Crystal record: InBN2 (Pmm2)

InBN2 was modelled from AlBN2 (Pmm2; itself made from BN by substitution) by replacing Al by In.

The geometry is from rev-vdW-DF2 (VASP, 520 eV cutoff) under symmetry constraints. Single-point runs followed with the hybrid HSE06@PBE (GPAW) and mBJ (VASP).

Computing times, on virtual CPUs of a shared server
Method | k-points | One run
rev-vdW-DF2 (VASP) | 6×6×7 | not given
mBJ (VASP) | 6×6×7 | not given
HSE06@PBE (GPAW) | 3×3×4 | 5.7 min on 6 CPUs
One run is the wall time to compute the 16-atom cell from scratch, at fixed geometry with those k-points, plus any analysis of its bands, orbitals and charges, which differs between methods.

An atom moved by 1.5 Å as the cell relaxed, so its bonds may not be those that it was built with. A machine-learned potential finds that this structure, once disturbed, distorts and gains at least 311 meV per atom.

Band gap (eV): rev-vdW-DF2 gives 0.82, HSE06@PBE gives 1.95, mBJ gives 1.62
Formation energy (eV/atom): rev-vdW-DF2 gives −0.037
Volume per atom (Å³): rev-vdW-DF2 gives 12.51

In rev-vdW-DF2 the gap is direct; the valence edge is mainly N p; the conduction edge is mainly N s, In s and N p.

The crystal is orthorhombic (Pmm2). Its primitive cell in fractional coordinates:
a, b, c = 6.099, 5.607, 5.854 Å; α, β, γ = 90°, 90°, 90°
B 0 0.5 0.4332
B 0.7166 0.5 0.6257
B 0.5 0 0.8255
B 0.2834 0.5 0.6257
N 0.7606 0.5 0.3752
N 0.6998 0 0.6975
N 0.5 0.5 0.7408
N 0.5 0 0.081
N 0.2394 0.5 0.3752
N 0.3002 0 0.6975
N 0 0.5 0.6843
N 0 0 0.1786
In 0 0 0.842
In 0.7294 0 0.3534
In 0.5 0.5 0.1113
In 0.2706 0 0.3534

In has 3 N at 1.94 to 2.22 Å; B has 3 N at 1.43 to 1.76 Å.